Computed properties of LaInZnTe3 (P21/m)

The starting structure is a calculated one from the Open Quantum Materials Database.

How was it computed?
We optimised the atoms and lattice with plane-wave PBEsol in our DFT code, keeping the symmetry. We then ran the hybrid HSE06 (our DFT code) on the result. For comparison we relaxed it with the machine-learned potential PET-MAD-S 1.6.

Computing times, on virtual CPUs of a shared AMD EPYC server
Method | k-points | One run
PBEsol (our DFT code) | 6×3×3 | 65 s on 1 CPU
r2SCAN (our DFT code) | 6×3×3 | 46 s on 2 CPUs
HSE06 (our DFT code) | 4×2×2 | 87 s on 2 CPUs
PET-MAD-S 1.6 | n/a | under 1 s on 1 CPU
One run is the wall time to compute the 12-atom cell from scratch, at fixed geometry with those k-points, plus any analysis of its bands, orbitals and charges, which differs between methods. Semilocal runs correct the energies, forces and stresses of HSE06 (our DFT code) for a coarse k-mesh, and a single run's time leaves them out.

Spin-orbit coupling is left out of the properties listed below, though the crystal holds Te. The HSE06 k-mesh is coarse, which can put its gap about 0.05 eV off.

Where are the atoms?
The crystal is monoclinic (P21/m). Its primitive cell in fractional coordinates:
a, b, c = 4.386, 9.493, 9.882 Å; α, β, γ = 103.12°, 90°, 90°
Zn 0.25 0.4127 0.3949
Zn 0.75 0.5873 0.6051
In 0.25 0.3072 0.7862
In 0.75 0.6928 0.2138
Te 0.25 0.9353 0.1742
Te 0.75 0.0647 0.8258
Te 0.25 0.7002 0.5085
Te 0.75 0.2998 0.4915
Te 0.25 0.4047 0.1259
Te 0.75 0.5953 0.8741
La 0.25 0.8285 0.8435
La 0.75 0.1715 0.1565

What does the calculation predict?
Property | PBEsol | HSE06 | PET-MAD-S 1.6
Band gap (eV) | 0.46 | 0.98 | n/a
Formation energy (eV/atom) | −0.757 | n/a | −0.979
Volume per atom (Å³) | 33.39 | n/a | 35.91
Bulk modulus (GPa) | 24 | n/a | 19

In PBEsol the gap is indirect; the valence edge is mainly Te p and In s; the conduction edge is mainly Zn s and In p. PBEsol in the program GPAW has no result, as it didn't converge within the allowed steps.

What is known of its stability?
At 0 K, PBEsol finds no imaginary vibration at the zone centre.